Relaxed structures: NaBH3

One point defect at a time was put into NaBH3: H vacancy (site 3 of 3); B vacancy; B interstitial. The perfect cell has 60 atoms. Its lattice was held, and the atoms relaxed.

NaBH3 (P-1), relaxed in HSE06:
{"group": "P-1", "cell": {"a": 4.46, "b": 4.826, "c": 5.538, "alpha": 86.28, "beta": 66.43, "gamma": 62.5}, "sites": [["B", "2i", 0.3635, 0.1109, 0.6604], ["H", "2i", 0.0317, 0.2812, 0.7069], ["H", "2i", 0.3628, 0.9372, 0.8349], ["H", "2i", 0.4754, 0.2827, 0.7095], ["Na", "2i", 0.0126, 0.2228, 0.2543]]}

A neutral H vacancy (site 3 of 3) in NaBH3 (P-1), 60-atom cell, spin-polarized, relaxed in HSE06:
59
Lattice="-6.6437 0.721 -5.0647 6.7354 0.7589 -4.9785 2.3033 -7.8146 -4.9937" pbc="T T T"
B 5.58 -6.426 -11.738
B 1.214 -6.35 -11.721
H 0.215 -5.654 -11.503
H 2.203 -5.655 -11.458
H 4.735 -5.593 -11.429
Na 1.238 -3.563 -11.294
H -1 -2.953 -10.878
H 3.482 -2.964 -10.852
H -0.974 -6.881 -9.209
H 3.468 -6.915 -9.171
H 1.222 -2.627 -9.191
H 7.914 -6.912 -9.141
Na -3.244 -6.332 -8.751
Na -1.022 -2.038 -8.77
Na 3.457 -2.017 -8.751
Na 1.235 -6.293 -8.741
Na 5.679 -6.294 -8.697
H 2.481 0.07 -8.711
H -4.232 -4.237 -8.609
H -2.245 -4.229 -8.594
H 0.237 -4.216 -8.587
H 2.223 -4.198 -8.565
H 4.691 -4.206 -8.55
H -2.026 0.045 -8.596
H -0.039 0.061 -8.551
H 6.678 -4.202 -8.525
B -3.243 -3.538 -8.357
B 1.221 -3.513 -8.328
B 5.68 -3.507 -8.299
B -1.045 0.75 -8.335
B 3.403 -7.088 -6.69
B -3.256 -2.841 -6.741
B 1.194 -2.823 -6.71
B 5.653 -2.798 -6.688
H 2.392 -6.403 -6.475
H -4.261 -2.158 -6.504
H 0.179 -2.156 -6.475
H -2.276 -2.131 -6.488
H 2.168 -2.105 -6.456
H 4.651 -2.108 -6.463
H 4.382 -6.378 -6.43
H 6.637 -2.095 -6.432
Na -0.993 -4.337 -6.306
Na 3.421 -4.3 -6.263
Na -3.315 -0.046 -6.305
Na 5.625 -0.007 -6.267
Na 1.074 -0.074 -6.245
H -5.551 0.577 -5.882
H 1.203 -3.704 -5.84
H -1.111 0.593 -5.849
H 3.461 0.633 -5.799
H -1.047 -3.393 -4.197
H 3.403 -3.378 -4.162
Na 1.175 -2.776 -3.724
H 0.167 -0.685 -3.578
H -2.283 -0.648 -3.586
H 2.151 -0.667 -3.522
B -3.299 0.026 -3.377
B 1.146 0.02 -3.307

A neutral H vacancy (site 3 of 3) in NaBH3 (P-1), 60-atom cell, spin-polarized, relaxed in PBEsol:
59
Lattice="-6.5756 0.6903 -4.9993 6.6641 0.728 -4.911 2.2785 -7.8056 -4.9735" pbc="T T T"
B 5.516 -6.465 -11.62
B 1.199 -6.392 -11.604
H 0.192 -5.694 -11.375
H 2.197 -5.696 -11.333
H 4.666 -5.625 -11.302
Na 1.223 -3.619 -11.186
H -0.99 -3.016 -10.729
H 3.444 -3.031 -10.702
H -0.978 -6.895 -9.168
H 3.426 -6.909 -9.121
H 7.829 -6.901 -9.09
H 1.206 -2.655 -9.121
Na -3.213 -6.338 -8.676
Na 1.21 -6.304 -8.663
Na -1.011 -2.069 -8.663
Na 5.615 -6.296 -8.634
Na 3.416 -2.054 -8.641
H 2.428 0.014 -8.604
H -4.206 -4.263 -8.538
H -2.203 -4.257 -8.524
H 0.213 -4.248 -8.507
H 2.217 -4.231 -8.492
H 4.624 -4.229 -8.478
H 6.628 -4.224 -8.452
H -2.028 0.005 -8.514
H -0.024 0.02 -8.469
B -3.208 -3.563 -8.277
B 1.207 -3.542 -8.247
B 5.62 -3.527 -8.217
B -1.038 0.71 -8.238
B -3.224 -2.871 -6.664
B 3.372 -7.094 -6.636
B 1.184 -2.848 -6.635
B 5.593 -2.823 -6.609
H 2.357 -6.405 -6.403
H 4.364 -6.389 -6.369
H -4.235 -2.185 -6.415
H -2.233 -2.161 -6.402
H 0.161 -2.179 -6.393
H 2.167 -2.128 -6.376
H 4.583 -2.132 -6.373
Na -0.977 -4.366 -6.251
H 6.587 -2.118 -6.344
Na -3.278 -0.089 -6.252
Na 3.387 -4.324 -6.217
Na 1.066 -0.114 -6.185
Na 5.566 -0.046 -6.188
H 1.193 -3.73 -5.755
H -5.488 0.522 -5.781
H -1.1 0.535 -5.748
H 3.417 0.573 -5.696
H -1.036 -3.377 -4.189
H 3.369 -3.367 -4.153
Na 1.162 -2.77 -3.683
H -2.25 -0.673 -3.551
H 0.143 -0.694 -3.546
H 2.146 -0.68 -3.506
B -3.271 0.008 -3.338
B 1.135 0.011 -3.271

A neutral H vacancy (site 3 of 3) in NaBH3 (P-1), 60-atom cell, spin-polarized, relaxed in r2SCAN:
59
Lattice="-6.614 0.7005 -5.0176 6.7027 0.738 -4.9286 2.2915 -7.7742 -4.9711" pbc="T T T"
B 5.552 -6.413 -11.64
B 1.205 -6.342 -11.626
H 2.196 -5.652 -11.361
H 0.206 -5.649 -11.404
H 4.704 -5.586 -11.327
Na 1.23 -3.575 -11.208
H -0.996 -2.976 -10.774
H 3.464 -2.988 -10.746
H -0.978 -6.858 -9.162
H 3.445 -6.881 -9.12
H 7.876 -6.875 -9.088
H 1.214 -2.63 -9.128
Na -3.23 -6.31 -8.69
Na 1.222 -6.274 -8.681
Na -1.018 -2.049 -8.691
Na 3.437 -2.03 -8.67
Na 5.648 -6.271 -8.64
H -4.22 -4.233 -8.553
H 2.459 0.039 -8.632
H -2.231 -4.226 -8.538
H 0.228 -4.215 -8.525
H 2.217 -4.199 -8.507
H 4.662 -4.202 -8.492
H 6.651 -4.197 -8.466
H -2.025 0.02 -8.531
H -0.036 0.036 -8.487
B -3.23 -3.538 -8.298
B 1.214 -3.516 -8.267
B -1.042 0.721 -8.265
B 5.652 -3.506 -8.237
B -3.241 -2.843 -6.681
B 3.389 -7.058 -6.641
B 1.189 -2.822 -6.65
B 5.626 -2.799 -6.625
H 2.377 -6.376 -6.421
H 4.37 -6.353 -6.378
H -4.247 -2.163 -6.44
H 0.174 -2.157 -6.413
H -2.26 -2.136 -6.424
H 2.164 -2.107 -6.395
H 4.623 -2.112 -6.396
H 6.611 -2.098 -6.366
Na -0.987 -4.329 -6.262
Na -3.299 -0.067 -6.259
Na 3.405 -4.291 -6.222
Na 1.072 -0.092 -6.196
Na 5.597 -0.028 -6.208
H 1.198 -3.702 -5.783
H -5.525 0.543 -5.815
H -1.106 0.557 -5.783
H 3.44 0.598 -5.73
H -1.043 -3.368 -4.18
H 3.386 -3.355 -4.145
Na 1.168 -2.763 -3.693
H -2.27 -0.661 -3.561
H 0.156 -0.689 -3.557
H 2.143 -0.672 -3.503
B -3.285 0.014 -3.349
B 1.137 0.013 -3.283

A neutral B vacancy in NaBH3 (P-1), 60-atom cell, spin-polarized, relaxed in HSE06:
59
Lattice="-6.6437 0.721 -5.0647 6.7354 0.7589 -4.9785 2.3033 -7.8146 -4.9937" pbc="T T T"
B 1.189 -6.342 -11.712
H 0.19 -5.657 -11.468
H 2.18 -5.642 -11.473
Na 1.233 -3.541 -11.293
H 5.242 -5.778 -10.982
H 6.135 -5.772 -10.959
H 3.46 -2.963 -10.857
H -0.994 -2.951 -10.83
H 3.539 -6.926 -9.179
H 1.213 -2.646 -9.181
H 7.847 -6.911 -9.14
H 2.452 0.132 -9.08
Na -3.334 -6.295 -8.814
Na 1.333 -6.273 -8.787
Na -1.021 -2.044 -8.751
Na 3.431 -2.064 -8.742
Na 5.683 -6.223 -8.632
H -4.255 -4.22 -8.631
H -2.265 -4.243 -8.603
H -2.048 0.031 -8.583
H -0.998 -6.808 -8.463
H 0.239 -4.228 -8.531
H 2.226 -4.184 -8.501
H 4.686 -4.146 -8.49
H 6.667 -4.133 -8.472
H -0.062 0.089 -8.548
B -3.256 -3.54 -8.367
B 1.214 -3.504 -8.29
B -1.082 0.756 -8.327
B 5.67 -3.442 -8.233
H 3.416 0.105 -7.332
B -3.27 -2.847 -6.754
B 3.48 -7.076 -6.688
B 1.169 -2.782 -6.687
B 5.65 -2.768 -6.611
H 2.473 -6.389 -6.479
H -4.267 -2.153 -6.525
H -2.283 -2.146 -6.506
H 0.167 -2.09 -6.475
H 4.461 -6.376 -6.419
H 2.154 -2.079 -6.43
H 4.652 -2.085 -6.358
Na -3.287 -0.068 -6.351
H 6.638 -2.073 -6.345
Na 1.129 0.024 -6.285
Na 5.667 0.032 -6.25
Na -1.04 -4.31 -6.243
Na 3.4 -4.273 -6.234
H -5.49 0.585 -5.884
H 1.154 -3.654 -5.81
H -1.106 0.596 -5.846
H 3.406 -3.371 -4.161
H -1.062 -3.324 -4.128
H -2.301 -0.627 -4.071
Na 1.174 -2.767 -3.722
H 0.198 -0.657 -3.552
H 2.186 -0.693 -3.529
B -3.301 -0.215 -3.495
B 1.203 0.02 -3.302

A neutral B vacancy in NaBH3 (P-1), 60-atom cell, spin-polarized, relaxed in PBEsol:
59
Lattice="-6.5756 0.6903 -4.9993 6.6641 0.728 -4.911 2.2785 -7.8056 -4.9735" pbc="T T T"
B 1.17 -6.388 -11.591
H 0.161 -5.704 -11.33
H 2.17 -5.692 -11.328
Na 1.221 -3.613 -11.177
H 5.183 -5.813 -10.871
H 6.08 -5.812 -10.846
H -0.99 -3.035 -10.706
H 3.423 -3.048 -10.716
H 3.517 -6.927 -9.128
H 7.758 -6.891 -9.089
H 1.188 -2.658 -9.114
H 2.408 0.089 -8.947
Na -3.295 -6.287 -8.716
Na 1.324 -6.276 -8.709
Na -1.011 -2.056 -8.662
H -4.233 -4.226 -8.568
Na 3.39 -2.09 -8.646
Na 5.62 -6.23 -8.528
H 0.21 -4.256 -8.481
H -2.225 -4.248 -8.545
H 2.216 -4.205 -8.453
H 4.616 -4.172 -8.457
H -2.045 -0.009 -8.502
H -0.041 0.061 -8.474
H -0.979 -6.804 -8.355
H 6.615 -4.16 -8.442
B -3.225 -3.547 -8.289
B 1.192 -3.531 -8.225
B 5.609 -3.47 -8.181
B -1.073 0.721 -8.233
H 3.383 0.055 -7.185
B -3.24 -2.878 -6.668
B 3.444 -7.078 -6.63
B 1.159 -2.812 -6.622
B 5.589 -2.812 -6.554
H 2.426 -6.393 -6.411
H 4.435 -6.376 -6.352
H -4.246 -2.187 -6.413
H -2.243 -2.179 -6.401
H 0.146 -2.12 -6.396
H 2.153 -2.108 -6.359
H 4.581 -2.128 -6.29
H 6.587 -2.119 -6.272
Na -3.26 -0.123 -6.26
Na -1.026 -4.332 -6.202
Na 3.357 -4.305 -6.178
Na 1.121 -0.033 -6.222
Na 5.607 -0.027 -6.182
H -5.432 0.537 -5.774
H -1.101 0.523 -5.751
H 1.147 -3.693 -5.742
H -1.053 -3.304 -4.138
H 3.366 -3.331 -4.144
H -2.258 -0.649 -4.01
Na 1.151 -2.755 -3.685
H 0.174 -0.663 -3.526
H 2.18 -0.718 -3.491
B -3.262 -0.229 -3.423
B 1.193 0.006 -3.262

A neutral B vacancy in NaBH3 (P-1), 60-atom cell, spin-polarized, relaxed in r2SCAN:
59
Lattice="-6.614 0.7005 -5.0176 6.7027 0.738 -4.9286 2.2915 -7.7742 -4.9711" pbc="T T T"
B 1.182 -6.336 -11.614
H 0.183 -5.653 -11.362
H 2.175 -5.641 -11.367
Na 1.225 -3.555 -11.2
H 5.211 -5.756 -10.899
H 6.108 -5.756 -10.88
H 3.439 -2.988 -10.754
H -0.991 -2.976 -10.729
H 3.519 -6.896 -9.126
H 7.814 -6.872 -9.086
H 1.202 -2.641 -9.119
H 2.437 0.089 -8.997
Na -3.312 -6.274 -8.741
Na 1.321 -6.256 -8.722
Na -1.017 -2.051 -8.675
Na 3.413 -2.081 -8.666
Na 5.653 -6.204 -8.574
H -4.241 -4.209 -8.577
H -2.25 -4.23 -8.553
H 0.228 -4.225 -8.481
H -2.043 0.005 -8.516
H -0.056 0.064 -8.48
H -0.993 -6.786 -8.418
H 2.216 -4.181 -8.45
H 4.656 -4.148 -8.434
H 6.638 -4.135 -8.417
B -3.242 -3.531 -8.309
B -1.077 0.729 -8.255
B 1.203 -3.504 -8.234
B 5.641 -3.445 -8.176
H 3.399 0.076 -7.252
B -3.259 -2.845 -6.693
B 3.46 -7.045 -6.638
B 1.164 -2.782 -6.63
B 5.623 -2.772 -6.553
H -4.256 -2.153 -6.457
H 2.45 -6.362 -6.428
H 4.442 -6.345 -6.365
H -2.272 -2.147 -6.441
H 0.162 -2.091 -6.415
H 2.148 -2.081 -6.37
H 4.624 -2.092 -6.295
H 6.611 -2.08 -6.283
Na -3.276 -0.086 -6.287
Na -1.036 -4.3 -6.209
Na 3.381 -4.263 -6.187
Na 1.132 0.003 -6.228
Na 5.633 0.012 -6.19
H 1.15 -3.657 -5.759
H -5.471 0.554 -5.814
H -1.097 0.554 -5.78
H -1.059 -3.305 -4.118
H 3.388 -3.336 -4.142
H -2.288 -0.652 -4.04
Na 1.163 -2.759 -3.692
H 0.188 -0.666 -3.526
H 2.176 -0.705 -3.502
B -3.285 -0.232 -3.465
B 1.194 0.009 -3.274

A neutral B interstitial in NaBH3 (P-1), 60-atom cell, spin-polarized, relaxed in HSE06:
61
Lattice="-6.6437 0.721 -5.0647 6.7354 0.7589 -4.9785 2.3033 -7.8146 -4.9937" pbc="T T T"
H 1.356 -4.411 -13.17
B 5.691 -6.225 -11.785
B 1.214 -6.517 -11.688
H 4.736 -5.455 -11.647
H 2.198 -5.802 -11.472
H 0.222 -5.822 -11.418
Na 1.193 -3.695 -11.162
H -1.087 -3.187 -10.991
H 3.468 -3.157 -10.971
H -1.007 -6.958 -9.25
H 1.287 -2.775 -9.248
H 7.773 -7.147 -9.132
H 3.566 -6.491 -9.032
Na -3.402 -6.472 -8.857
H -2.938 -4.256 -8.883
Na -0.96 -2.133 -8.851
H 5.272 -4.109 -8.795
Na 3.552 -2.12 -8.771
Na 1.164 -6.347 -8.743
Na 5.836 -6.22 -8.551
H 2.413 0.056 -8.588
H 0.239 -4.248 -8.464
H -2.064 -0.202 -8.484
H -0.074 -0.072 -8.529
H 2.234 -4.296 -8.44
B -3.631 -3.363 -8.412
B 1.253 -3.551 -8.292
B 6.153 -3.345 -8.333
B -1.106 0.555 -8.295
B 1.242 -2.539 -6.852
B -3.364 -2.948 -6.75
H 0.221 -1.852 -6.796
H 2.21 -1.778 -6.845
B 3.353 -7.255 -6.658
B 5.665 -2.918 -6.674
H -2.275 -2.355 -6.684
H -0.017 -6.327 -6.633
H 4.568 -2.344 -6.586
H 2.309 -6.663 -6.368
H 4.272 -6.577 -6.174
Na 3.138 -4.364 -6.168
H -4.199 -2.189 -6.24
Na -3.229 -0.116 -6.238
Na 5.351 -0.108 -6.203
Na 1.233 0.085 -6.161
Na -0.69 -4.235 -6.065
H 6.47 -2.171 -6.087
H -5.619 0.235 -6.053
H 1.287 -3.103 -5.771
H -1.061 0.425 -5.821
H 3.344 0.834 -5.809
H 1.253 -5.087 -4.907
H 2.971 -3.169 -4.16
H -0.748 -3.098 -4.082
H 0.28 -0.36 -3.873
B 0.948 -4.902 -3.748
H 2.233 -0.357 -3.714
H -2.336 -0.712 -3.563
B -3.34 0 -3.366
B 1.222 0.278 -3.388
Na 1.124 -2.271 -3.169

A neutral B interstitial in NaBH3 (P-1), 60-atom cell, spin-polarized, relaxed in PBEsol:
61
Lattice="-6.5756 0.6903 -4.9993 6.6641 0.728 -4.911 2.2785 -7.8056 -4.9735" pbc="T T T"
H 1.275 -4.525 -12.987
B 1.197 -6.593 -11.561
B 5.64 -6.268 -11.638
H 4.678 -5.493 -11.487
H 0.195 -5.898 -11.288
H 2.185 -5.875 -11.324
Na 1.15 -3.802 -10.981
H -1.087 -3.249 -10.865
H 3.39 -3.25 -10.879
H -1.004 -6.962 -9.183
H 1.225 -2.733 -9.169
H 7.735 -7.152 -9.069
H 3.547 -6.449 -8.956
Na -3.373 -6.441 -8.753
H -2.863 -4.269 -8.822
Na -1.056 -2.202 -8.765
Na 1.148 -6.357 -8.658
H 5.183 -4.12 -8.7
Na 3.497 -2.134 -8.699
Na 5.829 -6.191 -8.52
H 2.212 -4.29 -8.452
H 2.369 0.008 -8.453
H 0.204 -4.269 -8.433
B -3.706 -3.449 -8.421
H -2.076 -0.235 -8.415
H -0.062 -0.167 -8.428
B 6.105 -3.376 -8.264
B 1.218 -3.558 -8.244
B -1.086 0.49 -8.194
B 1.221 -2.599 -6.777
H 2.197 -1.834 -6.75
B -3.4 -3.008 -6.731
H -2.298 -2.415 -6.726
H 0.188 -1.913 -6.694
B 3.311 -7.232 -6.581
B 5.601 -2.936 -6.608
H 0.017 -6.343 -6.527
H 4.492 -2.363 -6.524
H 2.265 -6.626 -6.281
Na 3.19 -4.381 -6.216
H -4.225 -2.24 -6.197
Na -3.232 -0.159 -6.183
H 4.244 -6.569 -6.079
Na 5.312 -0.165 -6.116
Na 1.22 0.026 -6.09
Na -0.692 -4.268 -6.021
H 6.416 -2.197 -6.013
H -5.582 0.209 -5.932
H 1.279 -3.199 -5.708
H -1.061 0.325 -5.717
H 3.309 0.766 -5.689
H 1.503 -4.889 -4.733
H 2.972 -3.175 -4.197
H -0.714 -3.089 -4.086
H 0.282 -0.336 -3.839
B 1.024 -4.85 -3.595
H 2.248 -0.329 -3.646
H -2.291 -0.728 -3.52
B -3.301 -0.014 -3.309
B 1.223 0.304 -3.327
Na 1.132 -2.25 -3.219

A neutral B interstitial in NaBH3 (P-1), 60-atom cell, spin-polarized, relaxed in r2SCAN:
61
Lattice="-6.614 0.7005 -5.0176 6.7027 0.738 -4.9286 2.2915 -7.7742 -4.9711" pbc="T T T"
H 1.353 -4.428 -13.058
B 5.659 -6.217 -11.685
B 1.205 -6.509 -11.594
H 4.706 -5.447 -11.541
H 2.188 -5.795 -11.376
H 0.213 -5.816 -11.326
Na 1.187 -3.703 -11.064
H -1.088 -3.217 -10.885
H 3.456 -3.178 -10.857
H -1.009 -6.917 -9.195
H 1.272 -2.759 -9.172
H 7.741 -7.118 -9.083
H 3.548 -6.467 -8.989
Na -3.391 -6.448 -8.796
H -2.897 -4.256 -8.819
Na -0.969 -2.153 -8.774
Na 1.158 -6.326 -8.683
H 5.222 -4.105 -8.736
Na 3.531 -2.127 -8.698
Na 5.81 -6.202 -8.497
H -0.071 -0.105 -8.458
H 2.393 0.032 -8.519
H 2.224 -4.285 -8.386
H 0.229 -4.241 -8.403
H -2.061 -0.228 -8.415
B -3.593 -3.366 -8.346
B 6.112 -3.351 -8.275
B 1.243 -3.543 -8.225
B -1.1 0.524 -8.225
B 1.237 -2.535 -6.783
H 2.203 -1.774 -6.782
B -3.341 -2.952 -6.688
H 0.215 -1.851 -6.728
B 3.334 -7.225 -6.615
H -0.014 -6.301 -6.586
B 5.632 -2.926 -6.612
H -2.257 -2.352 -6.609
H 4.537 -2.351 -6.517
H 2.29 -6.634 -6.332
H -4.184 -2.198 -6.183
Na -3.226 -0.132 -6.187
Na 5.329 -0.133 -6.153
H 4.25 -6.546 -6.13
Na 3.124 -4.356 -6.127
Na 1.226 0.073 -6.108
Na -0.695 -4.218 -6.032
H 6.443 -2.184 -6.027
H -5.597 0.209 -5.983
H -1.059 0.392 -5.754
H 1.285 -3.094 -5.704
H 3.328 0.8 -5.736
H 1.242 -5.084 -4.898
H 2.974 -3.155 -4.142
H -0.751 -3.08 -4.068
H 0.275 -0.374 -3.851
B 0.938 -4.89 -3.742
H 2.227 -0.37 -3.689
H -2.325 -0.713 -3.544
B 1.216 0.264 -3.365
B -3.329 -0.005 -3.341
Na 1.123 -2.272 -3.154
